Relaxed structures: Ga5AlP4As2

In Ga5AlP4As2, one P atom in 8 (site 1 of 4) was replaced by N, Si or Sb. All runs used one cell of 24 atoms, in which the atoms and the lattice relaxed.

Ga5AlP4As2 (Pm), relaxed in r2SCAN+D3(BJ):
{"group": "Pm", "cell": {"a": 6.74, "b": 3.891, "c": 9.522, "beta": 90.01}, "sites": [["Al", "1b", 0.5056, 0.5, 0.9976], ["As", "1a", 0.3322, 0, 0.0839], ["As", "1a", 0.6681, 0, 0.4164], ["Ga", "1a", 0.3262, 0, 0.3386], ["Ga", "1a", 0.6676, 0, 0.6709], ["Ga", "1a", 0.9952, 0, 0.9965], ["Ga", "1b", 0.1652, 0.5, 0.6682], ["Ga", "1b", 0.8402, 0.5, 0.3284], ["P", "1a", 0, 0, 0.7498], ["P", "1b", 0.1649, 0.5, 0.4198], ["P", "1b", 0.4995, 0.5, 0.7497], ["P", "1b", 0.8353, 0.5, 0.0802]]}

N substituting for P (site 1 of 4) in Ga5AlP4As2 (Pm), 1 in 8, relaxed in r2SCAN:
24
Lattice="-6.6803 3.8569 -0.0023 6.6803 3.8569 0.0023 -0.0033 -3.8569 -9.4136" pbc="T T T"
Al 3.3 -1.906 -9.401
Ga 0.04 0 -9.37
Al 3.3 1.906 -9.401
Ga 0.011 3.857 -9.09
P -0.009 0 -7.052
P -3.336 1.93 -7.06
P 3.344 1.927 -7.058
N -0.002 3.857 -7.062
Ga 5.693 1.727 -6.379
Ga -0.988 2.13 -6.381
Ga 1.986 3.857 -6.382
Ga 2.215 0 -6.345
P 5.607 1.884 -4.013
P -1.073 1.973 -4.015
As 2.214 0 -3.924
As 2.167 3.857 -3.923
Ga -2.156 0 -3.306
Ga -2.183 3.857 -3.178
Ga 1.053 1.902 -3.038
Ga 1.053 5.812 -3.038
As -2.219 3.857 -0.78
As 4.513 3.857 -0.82
P 1.074 1.888 -0.676
P 1.074 5.826 -0.676

N substituting for P (site 1 of 4) in Ga5AlP4As2 (Pm), 1 in 8, relaxed in PBEsol:
24
Lattice="-6.6739 3.8459 -0.0012 6.6739 3.8459 0.0012 -0.0017 -3.8459 -9.399" pbc="T T T"
Al 3.297 -1.896 -9.381
Al 3.297 1.896 -9.381
Ga 0.043 0 -9.35
Ga 0.01 3.846 -9.068
N -0.002 3.846 -7.051
P -0.013 0 -7.035
P -3.327 1.92 -7.04
P 3.347 1.926 -7.039
Ga 5.692 1.716 -6.377
Ga -0.982 2.129 -6.378
Ga 1.978 3.846 -6.379
Ga 2.213 0 -6.342
P 5.605 1.878 -4.014
P -1.068 1.968 -4.015
As 2.213 0 -3.922
As 2.164 3.846 -3.918
Ga -2.153 0 -3.311
Ga -2.18 3.846 -3.174
Ga 1.048 1.895 -3.027
Ga 1.048 5.796 -3.027
As -2.214 3.846 -0.778
As 4.519 3.846 -0.83
P 1.07 1.879 -0.672
P 1.07 5.813 -0.672

N substituting for P (site 1 of 4) in Ga5AlP4As2 (Pm), 1 in 8, relaxed in r2SCAN+D3(BJ):
24
Lattice="-6.6497 3.8394 -0.0022 6.6497 3.8394 0.0022 -0.0032 -3.8394 -9.3718" pbc="T T T"
Al 3.286 -1.896 -9.358
Al 3.286 1.896 -9.358
Ga 0.04 0 -9.328
Ga 0.01 3.839 -9.049
P -0.012 0 -7.018
P -3.319 1.92 -7.026
P 3.33 1.92 -7.024
N -0.002 3.839 -7.03
Ga 5.667 1.718 -6.352
Ga -0.983 2.121 -6.354
Ga 1.977 3.839 -6.354
Ga 2.205 0 -6.317
P 5.582 1.875 -3.997
P -1.068 1.964 -3.999
As 2.204 0 -3.906
As 2.157 3.839 -3.906
Ga -2.146 0 -3.295
Ga -2.173 3.839 -3.164
Ga 1.048 1.893 -3.023
Ga 1.048 5.786 -3.023
As -2.209 3.839 -0.777
As 4.494 3.839 -0.821
P 1.068 1.878 -0.672
P 1.068 5.801 -0.672

Si substituting for P (site 1 of 4) in Ga5AlP4As2 (Pm), 1 in 8, relaxed in r2SCAN:
24
Lattice="-6.7865 3.9095 0.03 6.7865 3.9095 -0.03 0.0424 -3.9095 -9.6121" pbc="T T T"
Al 3.399 -1.954 -9.597
Ga -6.675 0 -9.558
Ga 0.079 0 -9.574
Al 3.399 1.954 -9.597
P 0.02 0 -7.204
P -3.358 1.95 -7.188
P 3.429 1.959 -7.218
Si 0.018 3.909 -7.22
Ga 2.28 0 -6.465
Ga -1.092 -1.958 -6.398
Ga -4.489 0 -6.443
Ga -1.092 1.958 -6.398
As 2.266 0 -4.022
P -1.118 1.941 -4.019
P 5.668 1.968 -4.049
As 2.274 3.909 -4.033
Ga -2.204 0 -3.209
Ga 1.098 1.962 -3.171
Ga -2.203 3.909 -3.237
Ga 1.098 5.857 -3.171
P 1.128 1.964 -0.803
As -2.253 3.909 -0.795
As 4.539 3.909 -0.816
P 1.128 5.855 -0.803

Si substituting for P (site 1 of 4) in Ga5AlP4As2 (Pm), 1 in 8, relaxed in PBEsol:
24
Lattice="-6.7749 3.901 0.033 6.7749 3.901 -0.033 0.0466 -3.901 -9.588" pbc="T T T"
Al 3.395 -1.949 -9.57
Al 3.395 1.949 -9.57
Ga -6.654 0 -9.531
Ga 0.084 0 -9.546
P 0.021 0 -7.183
P -3.347 1.946 -7.163
P 3.428 1.955 -7.196
Si 0.02 3.901 -7.198
Ga 2.278 0 -6.452
Ga -1.086 -1.953 -6.385
Ga -4.481 0 -6.432
Ga -1.086 1.953 -6.385
As 2.263 0 -4.013
P -1.115 1.936 -4.012
P 5.66 1.965 -4.045
As 2.272 3.901 -4.027
Ga -2.198 0 -3.201
Ga 1.095 1.959 -3.163
Ga -2.194 3.901 -3.232
Ga 1.095 5.843 -3.163
P 1.122 1.961 -0.801
As -2.247 3.901 -0.794
As 4.537 3.901 -0.814
P 1.122 5.841 -0.801

Si substituting for P (site 1 of 4) in Ga5AlP4As2 (Pm), 1 in 8, relaxed in r2SCAN+D3(BJ):
24
Lattice="-6.7472 3.8954 0.028 6.7472 3.8954 -0.028 0.0394 -3.8954 -9.5702" pbc="T T T"
Al 3.378 -1.947 -9.554
Al 3.378 1.947 -9.554
Ga -6.636 0 -9.518
Ga 0.076 0 -9.532
P 0.015 0 -7.172
P -3.341 1.944 -7.157
P 3.406 1.951 -7.185
Si 0.012 3.895 -7.189
Ga -1.084 -1.949 -6.37
Ga -4.463 0 -6.415
Ga 2.265 0 -6.436
Ga -1.084 1.949 -6.37
As 2.25 0 -4.004
P -1.114 1.934 -4.003
P 5.633 1.962 -4.031
As 2.258 3.895 -4.016
Ga -2.191 0 -3.195
Ga 1.091 1.955 -3.157
Ga -2.19 3.895 -3.225
Ga 1.091 5.835 -3.157
P 1.119 1.957 -0.799
As -2.24 3.895 -0.794
As 4.513 3.895 -0.81
P 1.119 5.833 -0.799

Sb substituting for P (site 1 of 4) in Ga5AlP4As2 (Pm), 1 in 8, relaxed in r2SCAN:
24
Lattice="-6.8411 3.9491 0.001 6.8411 3.9491 -0.001 0.0014 -3.9491 -9.6607" pbc="T T T"
Al 3.384 -1.986 -9.633
Ga 0.026 0 -9.632
Al 3.384 1.986 -9.633
Sb 0.001 3.949 -7.253
P -0.001 0 -7.24
P -3.414 1.974 -7.241
P 3.427 1.975 -7.242
Ga 2.274 0 -6.467
Ga -1.197 -1.86 -6.389
Ga -4.428 0 -6.442
Ga -1.197 1.86 -6.389
As 2.27 0 -4.021
P -1.147 1.948 -4.012
P 5.694 2.001 -4.013
As 2.3 3.949 -4.025
Ga -2.235 3.949 -3.271
Ga -2.253 0 -3.204
Ga 1.102 1.991 -3.207
Ga 1.102 5.907 -3.207
P 1.145 2 -0.825
As -2.275 3.949 -0.811
As 4.542 3.949 -0.792
P 1.145 5.898 -0.825
Ga 0.049 0 -0.158

Sb substituting for P (site 1 of 4) in Ga5AlP4As2 (Pm), 1 in 8, relaxed in PBEsol:
24
Lattice="-6.8281 3.9413 0.0007 6.8281 3.9413 -0.0007 0.0009 -3.9413 -9.6387" pbc="T T T"
Ga 0.026 0 -9.607
Al -3.454 1.958 -9.608
Al 3.374 1.983 -9.609
P 0.001 0 -7.223
P -3.408 1.972 -7.221
P 3.42 1.969 -7.222
Sb 0.001 3.941 -7.237
Ga 2.269 0 -6.452
Ga -1.194 -1.855 -6.375
Ga -4.417 0 -6.43
Ga -1.194 1.855 -6.375
As 2.265 0 -4.009
P -1.145 1.943 -4.004
P 5.683 1.998 -4.004
As 2.296 3.941 -4.017
Ga -2.228 3.941 -3.27
Ga -2.249 0 -3.196
Ga 1.097 1.989 -3.2
Ga 1.097 5.894 -3.2
P 1.14 1.999 -0.823
As -2.268 3.941 -0.814
As 4.534 3.941 -0.787
P 1.14 5.884 -0.823
Ga 0.052 0 -0.16

Sb substituting for P (site 1 of 4) in Ga5AlP4As2 (Pm), 1 in 8, relaxed in r2SCAN+D3(BJ):
24
Lattice="-6.8096 3.9309 0.0009 6.8096 3.9309 -0.0009 0.0013 -3.9309 -9.616" pbc="T T T"
Ga 0.026 0 -9.587
Al -3.442 1.954 -9.587
Al 3.368 1.977 -9.588
P 0 0 -7.206
P -3.399 1.966 -7.207
P 3.411 1.965 -7.208
Sb 0.001 3.931 -7.22
Ga -1.191 -1.851 -6.359
Ga -4.406 0 -6.412
Ga 2.264 0 -6.437
Ga -1.191 1.851 -6.359
As 2.26 0 -4.002
P -1.142 1.939 -3.993
P 5.668 1.992 -3.994
As 2.29 3.931 -4.006
Ga -2.224 3.931 -3.257
Ga -2.243 0 -3.189
Ga 1.096 1.982 -3.193
Ga 1.096 5.88 -3.193
P 1.139 1.992 -0.821
As -2.264 3.931 -0.808
As 4.521 3.931 -0.787
P 1.139 5.87 -0.821
Ga 0.049 0 -0.159
